Relaxed structures: YAlO3

In YAlO3, every Y atom was replaced by Sc, Ga or Bi. Each began in the structure of YAlO3, and the atoms and the lattice relaxed within its symmetry.

GaAlO3 (I4/mcm), unstable to distortion according to a learned potential, relaxed in PBEsol (VASP):
{"group": "I4/mcm", "cell": {"a": 5.259, "c": 6.786}, "sites": [["Al", "4c", 0, 0, 0], ["Ga", "4b", 0, 0.5, 0.25], ["O", "4a", 0, 0, 0.25], ["O", "8h", 0.1617, 0.3383, 0]]}

BiAlO3 (I4/mcm), unstable to distortion according to a learned potential, relaxed in PBEsol (VASP):
{"group": "I4/mcm", "cell": {"a": 5.293, "c": 7.62}, "sites": [["Al", "4c", 0, 0, 0], ["Bi", "4b", 0, 0.5, 0.25], ["O", "4a", 0, 0, 0.25], ["O", "8h", 0.2045, 0.2955, 0]]}

ScAlO3 (I4/mcm), held on the lattice of YAlO3, relaxed in PBEsol (VASP):
{"group": "I4/mcm", "cell": {"a": 5.188, "c": 7.421}, "sites": [["Al", "4c", 0, 0, 0], ["O", "4a", 0, 0, 0.25], ["O", "8h", 0.1719, 0.3281, 0], ["Sc", "4b", 0, 0.5, 0.25]]}
